AlGa3S4F4 (P3m1)

AlGa3S4F4 was modelled from GaSF (P3m1) by replacing 25% of the Ga by Al in an ordered pattern.

Structure relaxed by HSE06+D3 in the program VASP. Relaxed separately: r2SCAN+D3(BJ) (our DFT code) and the machine-learned potential PET-MAD-S 1.6+D3(BJ).

Computing times, on virtual CPUs of a shared AMD EPYC server
Method | k-points | One run
HSE06+D3 (VASP) | 3×2×2 | not given
r2SCAN+D3(BJ) (our DFT code) | 5×4×4 | 54 s on 1 CPU
PET-MAD-S 1.6+D3(BJ) | n/a | under 1 s on 1 CPU
One run is the wall time to compute the 12-atom cell from scratch, at fixed geometry with those k-points, plus any analysis of its bands, orbitals and charges, which differs between methods. Semilocal runs correct the energies, forces and stresses of HSE06+D3 (VASP) for a coarse k-mesh, and a single run's time leaves them out.

The formation energy's elemental references include the S8 molecule. HSE06+D3 (VASP): In tests on layered crystals, this functional mostly had a layer's own lattice within 1%, but put the layers 2 to 3% too far apart. The HSE06+D3 k-mesh is coarse, which can put its gap about 0.05 eV off.

The crystal is trigonal (P3m1). Its primitive cell in extended XYZ format, in Å:
12
Lattice="0 0 -5.1005 -3.6317 -6.2903 0 -7.2635 0 0" pbc="T T T"
F 0 0 -1.694
F -7.263 -6.286 -1.735
F -9.075 -3.147 -1.735
F -5.451 -3.147 -1.735
S -3.632 -4.221 -4.19
S -7.263 -4.194 -4.153
S -1.792 -1.034 -4.19
S -5.472 -1.034 -4.19
Al 0 0 -0.044
Ga -7.263 -6.289 -5.075
Ga -9.078 -3.146 -5.075
Ga -5.449 -3.146 -5.075

At 0 K, HSE06+D3 finds no imaginary vibration at the zone centre.

Property | HSE06+D3 | r2SCAN+D3(BJ) | PET-MAD-S 1.6+D3(BJ)
Band gap (eV) | 4.83 | 4.00 | n/a
Formation energy (eV/atom) | n/a | −1.806 | −1.810
Volume per atom (Å³) | 19.42 | 19.08 | 19.05
Bulk modulus (GPa) | n/a | n/a | 38
Harmonic-mean electron mass (m_e) | n/a | 0.302 | n/a

In HSE06+D3 the gap is direct in this ordered cell; the valence edge is mainly S p; the conduction edge is mainly Ga s and S s.